Relaxed structures: VMn2Al

In VMn2Al, one Al atom in 8 was replaced by Zn, Ga or Sn. All runs used one cell of 32 atoms, in which the atoms and the lattice relaxed.

Zn substituting for Al in VMn2Al (Fm-3m), 1 in 8, spin-polarized, relaxed in PBEsol (VASP) (doubtful):
{"group": "Fm-3m", "cell": {"a": 11.487}, "sites": [["Al", "4b", 0, 0, 0.5], ["Al", "24d", 0, 0.25, 0.25], ["Mn", "32f", 0.1251, 0.1251, 0.3749], ["Mn", "32f", 0.1253, 0.1253, 0.1253], ["V", "8c", 0.25, 0.25, 0.25], ["V", "24e", 0, 0, 0.2496], ["Zn", "4a", 0, 0, 0]]}

Ga substituting for Al in VMn2Al (Fm-3m), 1 in 8, spin-polarized, relaxed in PBEsol (VASP) (doubtful):
{"group": "Fm-3m", "cell": {"a": 11.481}, "sites": [["Al", "4b", 0, 0, 0.5], ["Al", "24d", 0, 0.25, 0.25], ["Ga", "4a", 0, 0, 0], ["Mn", "32f", 0.125, 0.125, 0.375], ["Mn", "32f", 0.1253, 0.1253, 0.1253], ["V", "8c", 0.25, 0.25, 0.25], ["V", "24e", 0, 0, 0.2499]]}

Sn substituting for Al in VMn2Al (Fm-3m), 1 in 8, spin-polarized, relaxed in PBEsol (VASP) (doubtful):
{"group": "Fm-3m", "cell": {"a": 11.537}, "sites": [["Al", "4b", 0, 0, 0.5], ["Al", "24d", 0, 0.25, 0.25], ["Mn", "32f", 0.125, 0.125, 0.375], ["Mn", "32f", 0.1283, 0.1283, 0.1283], ["Sn", "4a", 0, 0, 0], ["V", "8c", 0.25, 0.25, 0.25], ["V", "24e", 0, 0, 0.2523]]}
